Relaxed structures: Si2GeN4

One point defect at a time was put into Si2GeN4: N vacancy (site 9 of 16); Si vacancy (site 8 of 8); Ge interstitial. The perfect cell has 28 atoms. Its lattice was held, and the atoms relaxed.

Si2GeN4 (P1), relaxed in r2SCAN:
28
Lattice="0.0262 -5.7228 0.0292 7.8807 0.0013 -0.0006 3.9393 -0.0344 6.8635" pbc="T T T"
N 5.394 -1.532 0.082
N 7.877 -0.056 0.114
N 2.862 -0.245 0.334
Si 3.715 -1.744 0.592
Si 6.221 -0.058 0.615
Si 1.353 -0.093 1.19
Ge 8.237 -2.959 1.705
N 1.348 -4.421 2.213
N 9.148 -1.477 2.216
N 3.858 -2.075 2.287
N 6.141 -0.132 2.345
N 6.707 -3.13 2.677
Ge 5.536 -1.77 2.945
Si 2.536 -1.744 3.367
Si 6.536 -4.619 3.531
Si 9.508 -4.606 3.914
N 2.708 -0.2 4.18
N 7.918 -4.945 4.517
N 10.085 -3.042 4.507
N 5.291 -4.352 4.716
N 5.206 -1.555 4.726
Ge 4.252 -0.065 5.171
Si 5.315 -2.935 5.715
Ge 7.664 -4.651 6.31
Si 10.171 -2.947 6.259
N 6.819 -3.025 6.585
N 9.424 -4.418 6.831
N 3.947 -2.952 6.77

A neutral N vacancy (site 9 of 16) in Si2GeN4 (P1), 28-atom cell, spin-polarized, relaxed in r2SCAN:
27
Lattice="0.0262 -5.7228 0.0292 7.8807 0.0013 -0.0006 3.9393 -0.0344 6.8635" pbc="T T T"
N 5.375 -1.516 0.039
N 7.936 -5.707 0.232
N 2.86 -0.165 0.414
Si 3.704 -1.708 0.596
Si 6.217 -0.046 0.604
Si 1.368 -0.011 1.355
Ge 8.284 -3.025 1.66
N 3.86 -2.086 2.28
N 9.127 -1.472 2.263
N 6.109 -0.124 2.329
N 6.701 -3.143 2.639
Ge 5.549 -1.771 2.933
Si 2.539 -1.796 3.368
Si 6.504 -4.61 3.509
Si 9.52 -4.752 3.859
N 2.729 -0.294 4.274
N 10.073 -3.138 4.432
N 7.904 -4.973 4.465
N 5.288 -4.347 4.723
N 5.264 -1.533 4.722
Ge 4.294 -0.077 5.237
Si 5.305 -2.916 5.704
Si 10.151 -2.947 6.204
Ge 7.66 -4.626 6.284
N 6.806 -2.999 6.589
N 3.911 -2.858 6.706
N 9.419 -4.413 6.803

A neutral N vacancy (site 9 of 16) in Si2GeN4 (P1), 28-atom cell, spin-polarized, relaxed in PBEsol:
27
Lattice="0.0272 -5.7356 0.0308 7.8981 0.0001 -0.0003 3.9483 -0.0368 6.8794" pbc="T T T"
N 5.381 -1.519 0.042
N 7.955 -5.715 0.235
N 2.86 -0.164 0.416
Si 3.706 -1.71 0.602
Si 6.228 -0.045 0.601
Si 1.394 -5.741 1.395
Ge 8.317 -3.044 1.664
N 3.87 -2.097 2.287
N 9.149 -1.475 2.273
N 6.127 -0.13 2.331
N 6.722 -3.158 2.636
Ge 5.567 -1.782 2.931
Si 2.551 -1.8 3.381
Si 6.523 -4.626 3.515
Si 9.542 -4.765 3.877
N 2.734 -0.296 4.292
N 10.097 -3.148 4.444
N 7.921 -4.993 4.478
N 5.303 -4.358 4.733
N 5.279 -1.537 4.726
Ge 4.307 -0.078 5.252
Si 5.315 -2.922 5.716
Si 10.171 -2.953 6.22
Ge 7.669 -4.638 6.298
N 6.814 -3.009 6.612
N 3.919 -2.859 6.723
N 9.437 -4.425 6.813

A neutral Si vacancy (site 8 of 8) in Si2GeN4 (P1), 28-atom cell, spin-polarized, relaxed in r2SCAN:
27
Lattice="0.0262 -5.7228 0.0292 7.8807 0.0013 -0.0006 3.9393 -0.0344 6.8635" pbc="T T T"
N 7.835 -5.636 0.145
N 5.412 -1.577 0.114
N 2.877 -0.323 0.122
Si 3.723 -1.763 0.566
Si 6.18 -0.079 0.633
Ge 8.245 -3.005 1.719
N 1.558 -4.305 2.184
N 3.79 -2.025 2.268
N 8.997 -1.489 2.415
N 6.08 -0.139 2.355
N 6.665 -3.154 2.646
Ge 5.501 -1.776 2.937
Si 2.515 -1.736 3.413
Si 6.513 -4.632 3.524
Si 9.553 -4.623 3.887
N 2.725 -0.207 4.206
N 7.938 -4.938 4.457
N 10.132 -3.061 4.54
N 5.296 -4.358 4.726
N 5.201 -1.571 4.725
Ge 4.271 -0.075 5.21
Si 5.334 -2.943 5.724
Ge 7.683 -4.653 6.264
Si 10.19 -2.962 6.28
N 6.848 -3.033 6.554
N 9.423 -4.418 6.848
N 3.969 -2.899 6.79

A neutral Si vacancy (site 8 of 8) in Si2GeN4 (P1), 28-atom cell, spin-polarized, relaxed in PBEsol:
27
Lattice="0.0272 -5.7356 0.0308 7.8981 0.0001 -0.0003 3.9483 -0.0368 6.8794" pbc="T T T"
N 5.418 -1.575 0.114
N 7.864 -5.651 0.15
N 2.873 -0.311 0.153
Si 3.718 -1.753 0.571
Si 6.205 -0.075 0.629
Ge 8.275 -3.009 1.72
N 1.539 -4.336 2.185
N 3.807 -2.048 2.276
N 9.02 -1.498 2.427
N 6.101 -0.141 2.356
N 6.679 -3.166 2.639
Ge 5.518 -1.78 2.937
Si 2.523 -1.749 3.418
Si 6.534 -4.645 3.529
Si 9.579 -4.642 3.891
N 2.738 -0.213 4.213
N 7.959 -4.944 4.472
N 10.161 -3.077 4.552
N 5.313 -4.366 4.733
N 5.218 -1.57 4.73
Ge 4.285 -0.073 5.231
Si 5.348 -2.945 5.732
Ge 7.684 -4.672 6.292
Si 10.204 -2.971 6.297
N 6.855 -3.041 6.58
N 3.974 -2.906 6.8
N 9.437 -4.43 6.866

A neutral Ge interstitial in Si2GeN4 (P1), 28-atom cell, relaxed in r2SCAN:
29
Lattice="0.0262 -5.7228 0.0292 7.8807 0.0013 -0.0006 3.9393 -0.0344 6.8635" pbc="T T T"
N 5.53 -1.551 0.136
N 0.132 -0.078 0.157
N 2.865 -0.303 0.263
Si 3.81 -1.695 0.495
Si 6.376 -0.07 0.62
Si 1.455 -0.144 1.219
Ge 8.348 -2.975 1.743
Ge 3.899 -4.179 2.178
N 1.565 -4.415 2.259
N 3.915 -2.057 2.255
N 1.328 -1.476 2.302
N 6.295 -0.128 2.369
N 6.785 -3.168 2.685
Ge 5.66 -1.75 2.94
Si 2.598 -1.706 3.444
Si 6.666 -4.633 3.635
Si 9.589 -4.614 4.061
N 2.758 -0.235 4.312
N 10.201 -3.019 4.535
N 8.013 -4.916 4.635
N 5.204 -1.569 4.676
N 5.405 -4.369 4.792
Ge 4.352 -0.056 5.213
Si 5.422 -2.908 5.697
Si 10.34 -2.943 6.274
N 6.962 -2.879 6.395
Ge 7.806 -4.528 6.59
N 9.716 -4.479 6.679
N 4.105 -2.918 6.809

A neutral Ge interstitial in Si2GeN4 (P1), 28-atom cell, relaxed in PBEsol:
29
Lattice="0.0272 -5.7356 0.0308 7.8981 0.0001 -0.0003 3.9483 -0.0368 6.8794" pbc="T T T"
N 5.54 -1.557 0.144
N 0.134 -0.067 0.163
N 2.866 -0.311 0.263
Si 3.816 -1.708 0.507
Si 6.386 -0.067 0.616
Si 1.46 -0.144 1.232
Ge 8.375 -2.986 1.75
Ge 3.916 -4.219 2.195
N 1.58 -4.423 2.277
N 3.925 -2.074 2.263
N 9.226 -1.477 2.32
N 6.296 -0.123 2.369
N 6.795 -3.181 2.677
Ge 5.67 -1.757 2.936
Si 2.617 -1.713 3.454
Si 6.678 -4.641 3.639
Si 9.613 -4.626 4.093
N 2.767 -0.239 4.329
N 10.235 -3.028 4.547
N 8.023 -4.932 4.648
N 5.215 -1.566 4.681
N 5.41 -4.369 4.792
Ge 4.363 -0.051 5.23
Si 5.432 -2.907 5.71
Si 10.367 -2.945 6.289
N 6.975 -2.894 6.413
Ge 7.821 -4.547 6.599
N 9.743 -4.5 6.658
N 4.116 -2.916 6.828
